Relaxed structures: Ta2WMo2

Films of Ta2WMo2 with (100) faces were cut to different thicknesses. Each has the bulk's composition, and bare surfaces. Indices refer to the conventional cell of the ordered crystal (C2/m). The in-plane lattice was held at the bulk's, and all atoms relaxed.

Ta2WMo2 (C2/m), relaxed in PBEsol (VASP):
{"group": "C2/m", "cell": {"a": 13.081, "b": 4.496, "c": 2.784, "beta": 98.12}, "sites": [["Mo", "4i", 0.2008, 0.5, 0.8095], ["Ta", "4i", 0.1017, 0, 0.3988], ["W", "2b", 0, 0.5, 0]]}

The (100) surface of Ta2WMo2 (C2/m), 6.5 Å film, relaxed in PBEsol (VASP):
5
Lattice="4.4963 0 0 0 2.7845 0 0 0 18.2" pbc="T T F"
Mo 0 2.701 6.666
Ta 2.248 0.92 7.76
W 0 1.858 9.1
Ta 2.248 0.012 10.44
Mo 0 1.015 11.533

The (100) surface of Ta2WMo2 (C2/m), 13.0 Å film, relaxed in PBEsol (VASP):
10
Lattice="4.4963 0 0 0 2.7845 0 0 0 24.6759" pbc="T T F"
Mo 0 2.662 6.684
Ta 2.248 0.904 7.746
W 0 1.857 9.09
Ta 2.248 2.78 10.416
Mo 0 0.956 11.703
Mo 2.248 1.834 12.973
Ta 0 0.01 14.26
W 2.248 0.933 15.585
Ta 0 1.886 16.93
Mo 2.248 0.128 17.992

The (100) surface of Ta2WMo2 (C2/m), 19.4 Å film, relaxed in PBEsol (VASP):
15
Lattice="4.4963 0 0 0 2.7845 0 0 0 31.1518" pbc="T T F"
Mo 0 2.67 6.688
Ta 2.248 0.904 7.75
W 0 1.865 9.095
Ta 2.248 2.779 10.41
Mo 0 0.946 11.707
Mo 2.248 1.831 12.977
Ta 0 0.007 14.256
W 2.248 0.932 15.576
Ta 0 1.857 16.896
Mo 2.248 0.033 18.175
Mo 0 0.918 19.444
Ta 2.248 1.869 20.742
W 0 2.783 22.056
Ta 2.248 0.959 23.402
Mo 0 1.978 24.463
